Orthorhombic Ca4Ag2CN from first principles

Ca4Ag2CN was derived from Ca2AgN (Cmcm) by replacing 50% of the N by C in an ordered pattern.

Method
We optimised the atoms and lattice with plane-wave r2SCAN in VASP, keeping the symmetry. We then ran vdW-DF3-opt2 (Quantum ESPRESSO) on the result. For comparison we relaxed it with PBEsol (VASP) and the machine-learned potential PET-MAD-S 1.6.

Computing times, on virtual CPUs of a shared Intel Xeon server
Method | k-points | One run
r2SCAN (VASP) | 10×7×10 | not given
r2SCAN (GPAW) | 10×7×10 | 42 min on 8 CPUs
PBEsol (VASP) | 10×7×10 | not given
vdW-DF3-opt2 (Quantum ESPRESSO) | 10×7×10 | not given
r2SCAN+rVV10 (VASP) | 10×7×10 | not given
PET-MAD-S 1.6 | n/a | under 1 s on 1 CPU
One run is the wall time to compute the 8-atom cell from scratch, at fixed geometry with those k-points, plus any analysis of its bands, orbitals and charges, which differs between methods.

The formation energy's elemental references include diamond-cubic C. vdW-DF3-opt2 is a nonlocal van der Waals functional of the third generation, whose exchange and kernel were fitted together to molecular dimers. The density of states is a broadened average over interpolated bands, and can be 20% or more from the value at the Fermi level itself.

Properties
Property | Method and value
Formation energy (eV/atom) | r2SCAN gives −0.267, PBEsol gives −0.208, PET-MAD-S 1.6 gives −0.248
Volume per atom (Å³) | r2SCAN gives 21.14, PBEsol gives 20.41, PET-MAD-S 1.6 gives 21.15
Bulk modulus (GPa) | PET-MAD-S 1.6 gives 48
Density of states within 0.4 eV of E_F (states/eV per atom) | r2SCAN gives 0.36, PBEsol gives 0.40, vdW-DF3-opt2 gives 0.41

It has no band gap in r2SCAN.

Stability
At 0 K, PET-MAD-S 1.6 finds it unstable, with imaginary vibration in a supercell of 64 atoms (down to 32i cm⁻¹).

Structure
The crystal is orthorhombic (Amm2). Its primitive cell in POSCAR format:
Ca4Ag2CN
1.0
3.5545 0 0
0 0 4.9841
1.7772 -9.5449 0
C N Ca Ag
1 1 4 2
Direct
0.6903 0.75 0.6194
0.3103 0.25 0.3794
0.0999 0.75 0.8003
0.8929 0.25 0.2141
0.2881 0.75 0.4237
0.721 0.25 0.5579
0.4622 0.75 0.0757
0.5353 0.25 0.9294